Hexagonal Zr3Ge3N8 from first principles

This crystal was modelled from Sn3Ge3N8 (P-6; itself made from Ge3N4 by substitution) by replacing Sn by Zr.

VASP relaxed the cell in r2SCAN, with PBE PAW potentials (N, Ge_d, Zr_sv), a 520 eV cutoff, Gaussian smearing of 0.02 eV. That geometry also served for the hybrid HSE06@PBE (GPAW). A copy was also relaxed with PBEsol (VASP).

Computing times, on virtual CPUs of a shared Intel Xeon server
Method | k-points | One run
r2SCAN (VASP) | 4×4×8 | not given
r2SCAN (GPAW) | 4×4×8 | 15 min on 8 CPUs
PBEsol (VASP) | 4×4×8 | not given
r2SCAN+rVV10 (VASP) | 4×4×8 | not given
HSE06@PBE (GPAW) | 2×2×4 | 2.4 min on 4 CPUs
One run is the wall time to compute the 14-atom cell from scratch, at fixed geometry with those k-points, plus any analysis of its bands, orbitals and charges, which differs between methods.

A machine-learned potential finds that this structure, once disturbed, distorts and gains at least 94 meV per atom.

The crystal is hexagonal (P-6). Its primitive cell in POSCAR format:
Zr3Ge3N8
1.0
4.2832 -7.4187 0
4.2832 7.4187 0
0 0 3.2675
N Ge Zr
8 3 3
Direct
0.3333 0.6667 0.5
0.6667 0.3333 0
0.6819 0.6448 0.5
0.9971 0.6898 0
0.6927 0.0029 0
0.3552 0.0371 0.5
0.3102 0.3073 0
0.9629 0.3181 0.5
0.7489 0.5775 0
0.8286 0.2511 0
0.4225 0.1714 0
0.6036 0.8424 0.5
0.1576 0.7612 0.5
0.2388 0.3964 0.5

Property | r2SCAN | HSE06@PBE | PBEsol
Band gap (eV) | 1.92 | 2.75 | 1.48
Formation energy (eV/atom) | −0.841 | n/a | −0.760
Volume per atom (Å³) | 14.83 | n/a | 14.67
Harmonic-mean electron mass (m_e) | 0.348 | n/a | 0.349
Harmonic-mean hole mass (m_e) | 1.36 | n/a | 1.27

In r2SCAN the gap is direct; the valence edge is mainly N p; the conduction edge is mainly Ge s and N s.

At 0 K, the machine-learned potential PET-OMAD-S+D3(BJ) finds it unstable against strain.